Relaxed structures: Fe3Al

In Fe3Al, one Al atom in 8 was replaced by Ge or Hg. All runs used one cell of 32 atoms, in which the atoms and the lattice relaxed.

Ge substituting for Al in Fe3Al (Fm-3m), 1 in 8, spin-polarized, relaxed in r2SCAN:
{"group": "Fm-3m", "cell": {"a": 11.56}, "sites": [["Al", "4a", 0, 0, 0], ["Al", "24d", 0, 0.25, 0.25], ["Fe", "8c", 0.25, 0.25, 0.25], ["Fe", "24e", 0, 0, 0.2491], ["Fe", "32f", 0.1245, 0.1245, 0.3755], ["Fe", "32f", 0.125, 0.125, 0.125], ["Ge", "4b", 0, 0, 0.5]]}

Ge substituting for Al in Fe3Al (Fm-3m), 1 in 8, spin-polarized, relaxed in PBEsol:
{"group": "Fm-3m", "cell": {"a": 11.316}, "sites": [["Al", "4a", 0, 0, 0], ["Al", "24d", 0, 0.25, 0.25], ["Fe", "8c", 0.25, 0.25, 0.25], ["Fe", "24e", 0, 0, 0.2482], ["Fe", "32f", 0.1241, 0.1241, 0.3759], ["Fe", "32f", 0.1251, 0.1251, 0.1251], ["Ge", "4b", 0, 0, 0.5]]}

Hg substituting for Al in Fe3Al (Fm-3m), 1 in 8, spin-polarized, relaxed in r2SCAN:
{"group": "Fm-3m", "cell": {"a": 11.652}, "sites": [["Al", "4a", 0, 0, 0], ["Al", "24d", 0, 0.25, 0.25], ["Fe", "8c", 0.25, 0.25, 0.25], ["Fe", "24e", 0, 0, 0.248], ["Fe", "32f", 0.1253, 0.1253, 0.1253], ["Fe", "32f", 0.1284, 0.1284, 0.3716], ["Hg", "4b", 0, 0, 0.5]]}

Hg substituting for Al in Fe3Al (Fm-3m), 1 in 8, spin-polarized, relaxed in PBEsol:
{"group": "Fm-3m", "cell": {"a": 11.399}, "sites": [["Al", "4a", 0, 0, 0], ["Al", "24d", 0, 0.25, 0.25], ["Fe", "8c", 0.25, 0.25, 0.25], ["Fe", "24e", 0, 0, 0.2484], ["Fe", "32f", 0.1254, 0.1254, 0.1254], ["Fe", "32f", 0.1291, 0.1291, 0.3709], ["Hg", "4b", 0, 0, 0.5]]}
